Relaxed structures: LaCuO3

Hydrostatic pressure was applied to LaCuO3. The atoms and the lattice relaxed at each pressure.

LaCuO3 (Pm-3m), unstable to distortion according to a learned potential, relaxed in vdW-DF3-opt2 (Quantum ESPRESSO):
{"group": "Pm-3m", "cell": {"a": 3.847}, "sites": [["Cu", "1b", 0.5, 0.5, 0.5], ["La", "1a", 0, 0, 0], ["O", "3c", 0, 0.5, 0.5]]}

LaCuO3 (Pm-3m), unstable to distortion according to a learned potential, relaxed in r2SCAN+SOC (our DFT code):
{"group": "Pm-3m", "cell": {"a": 3.841}, "sites": [["Cu", "1b", 0.5, 0.5, 0.5], ["La", "1a", 0, 0, 0], ["O", "3c", 0, 0.5, 0.5]]}

LaCuO3 (Pm-3m), unstable to distortion according to a learned potential, relaxed in HSE06 (our DFT code):
{"group": "Pm-3m", "cell": {"a": 3.834}, "sites": [["Cu", "1b", 0.5, 0.5, 0.5], ["La", "1a", 0, 0, 0], ["O", "3c", 0, 0.5, 0.5]]}

LaCuO3 (Pm-3m), unstable to distortion according to a learned potential, relaxed in HSE12s (our DFT code):
{"group": "Pm-3m", "cell": {"a": 3.82}, "sites": [["Cu", "1b", 0.5, 0.5, 0.5], ["La", "1a", 0, 0, 0], ["O", "3c", 0, 0.5, 0.5]]}

LaCuO3 (Pm-3m), unstable to distortion according to a learned potential, relaxed in LDA (CP2K):
{"group": "Pm-3m", "cell": {"a": 3.804}, "sites": [["Cu", "1b", 0.5, 0.5, 0.5], ["La", "1a", 0, 0, 0], ["O", "3c", 0, 0.5, 0.5]]}

LaCuO3 (Pm-3m), at 4 GPa, relaxed in r2SCAN (our DFT code):
{"group": "Pm-3m", "cell": {"a": 3.815}, "sites": [["Cu", "1b", 0.5, 0.5, 0.5], ["La", "1a", 0, 0, 0], ["O", "3c", 0, 0.5, 0.5]]}

LaCuO3 (Pm-3m), at 4 GPa, relaxed in PBEsol (our DFT code):
{"group": "Pm-3m", "cell": {"a": 3.793}, "sites": [["Cu", "1b", 0.5, 0.5, 0.5], ["La", "1a", 0, 0, 0], ["O", "3c", 0, 0.5, 0.5]]}

LaCuO3 (Pm-3m), at 4 GPa, relaxed in vdW-DF3-opt2 (Quantum ESPRESSO):
{"group": "Pm-3m", "cell": {"a": 3.821}, "sites": [["Cu", "1b", 0.5, 0.5, 0.5], ["La", "1a", 0, 0, 0], ["O", "3c", 0, 0.5, 0.5]]}

LaCuO3 (Pm-3m), at 4 GPa, relaxed in r2SCAN+SOC (our DFT code):
{"group": "Pm-3m", "cell": {"a": 3.815}, "sites": [["Cu", "1b", 0.5, 0.5, 0.5], ["La", "1a", 0, 0, 0], ["O", "3c", 0, 0.5, 0.5]]}

LaCuO3 (Pm-3m), at 4 GPa, relaxed in HSE06 (our DFT code):
{"group": "Pm-3m", "cell": {"a": 3.808}, "sites": [["Cu", "1b", 0.5, 0.5, 0.5], ["La", "1a", 0, 0, 0], ["O", "3c", 0, 0.5, 0.5]]}

LaCuO3 (Pm-3m), at 4 GPa, relaxed in HSE12s (our DFT code):
{"group": "Pm-3m", "cell": {"a": 3.796}, "sites": [["Cu", "1b", 0.5, 0.5, 0.5], ["La", "1a", 0, 0, 0], ["O", "3c", 0, 0.5, 0.5]]}

LaCuO3 (Pm-3m), at 4 GPa, relaxed in LDA (CP2K):
{"group": "Pm-3m", "cell": {"a": 3.781}, "sites": [["Cu", "1b", 0.5, 0.5, 0.5], ["La", "1a", 0, 0, 0], ["O", "3c", 0, 0.5, 0.5]]}

LaCuO3 (Pm-3m), at 8 GPa, relaxed in r2SCAN (our DFT code):
{"group": "Pm-3m", "cell": {"a": 3.792}, "sites": [["Cu", "1b", 0.5, 0.5, 0.5], ["La", "1a", 0, 0, 0], ["O", "3c", 0, 0.5, 0.5]]}

LaCuO3 (Pm-3m), at 8 GPa, relaxed in PBEsol (our DFT code):
{"group": "Pm-3m", "cell": {"a": 3.77}, "sites": [["Cu", "1b", 0.5, 0.5, 0.5], ["La", "1a", 0, 0, 0], ["O", "3c", 0, 0.5, 0.5]]}

LaCuO3 (Pm-3m), at 8 GPa, relaxed in vdW-DF3-opt2 (Quantum ESPRESSO):
{"group": "Pm-3m", "cell": {"a": 3.797}, "sites": [["Cu", "1b", 0.5, 0.5, 0.5], ["La", "1a", 0, 0, 0], ["O", "3c", 0, 0.5, 0.5]]}

LaCuO3 (Pm-3m), at 8 GPa, relaxed in r2SCAN+SOC (our DFT code):
{"group": "Pm-3m", "cell": {"a": 3.792}, "sites": [["Cu", "1b", 0.5, 0.5, 0.5], ["La", "1a", 0, 0, 0], ["O", "3c", 0, 0.5, 0.5]]}

LaCuO3 (Pm-3m), at 8 GPa, relaxed in HSE06 (our DFT code):
{"group": "Pm-3m", "cell": {"a": 3.785}, "sites": [["Cu", "1b", 0.5, 0.5, 0.5], ["La", "1a", 0, 0, 0], ["O", "3c", 0, 0.5, 0.5]]}

LaCuO3 (Pm-3m), at 8 GPa, relaxed in HSE12s (our DFT code):
{"group": "Pm-3m", "cell": {"a": 3.773}, "sites": [["Cu", "1b", 0.5, 0.5, 0.5], ["La", "1a", 0, 0, 0], ["O", "3c", 0, 0.5, 0.5]]}

LaCuO3 (Pm-3m), at 8 GPa, relaxed in LDA (CP2K):
{"group": "Pm-3m", "cell": {"a": 3.759}, "sites": [["Cu", "1b", 0.5, 0.5, 0.5], ["La", "1a", 0, 0, 0], ["O", "3c", 0, 0.5, 0.5]]}

LaCuO3 (Pm-3m), at 16 GPa, relaxed in r2SCAN (our DFT code):
{"group": "Pm-3m", "cell": {"a": 3.751}, "sites": [["Cu", "1b", 0.5, 0.5, 0.5], ["La", "1a", 0, 0, 0], ["O", "3c", 0, 0.5, 0.5]]}

LaCuO3 (Pm-3m), at 16 GPa, relaxed in PBEsol (our DFT code):
{"group": "Pm-3m", "cell": {"a": 3.73}, "sites": [["Cu", "1b", 0.5, 0.5, 0.5], ["La", "1a", 0, 0, 0], ["O", "3c", 0, 0.5, 0.5]]}

LaCuO3 (Pm-3m), at 16 GPa, relaxed in vdW-DF3-opt2 (Quantum ESPRESSO):
{"group": "Pm-3m", "cell": {"a": 3.754}, "sites": [["Cu", "1b", 0.5, 0.5, 0.5], ["La", "1a", 0, 0, 0], ["O", "3c", 0, 0.5, 0.5]]}

LaCuO3 (Pm-3m), at 16 GPa, relaxed in r2SCAN+SOC (our DFT code):
{"group": "Pm-3m", "cell": {"a": 3.751}, "sites": [["Cu", "1b", 0.5, 0.5, 0.5], ["La", "1a", 0, 0, 0], ["O", "3c", 0, 0.5, 0.5]]}

LaCuO3 (Pm-3m), at 16 GPa, relaxed in HSE06 (our DFT code):
{"group": "Pm-3m", "cell": {"a": 3.744}, "sites": [["Cu", "1b", 0.5, 0.5, 0.5], ["La", "1a", 0, 0, 0], ["O", "3c", 0, 0.5, 0.5]]}

LaCuO3 (Pm-3m), at 16 GPa, relaxed in HSE12s (our DFT code):
{"group": "Pm-3m", "cell": {"a": 3.733}, "sites": [["Cu", "1b", 0.5, 0.5, 0.5], ["La", "1a", 0, 0, 0], ["O", "3c", 0, 0.5, 0.5]]}

LaCuO3 (Pm-3m), at 16 GPa, relaxed in LDA (CP2K):
{"group": "Pm-3m", "cell": {"a": 3.721}, "sites": [["Cu", "1b", 0.5, 0.5, 0.5], ["La", "1a", 0, 0, 0], ["O", "3c", 0, 0.5, 0.5]]}
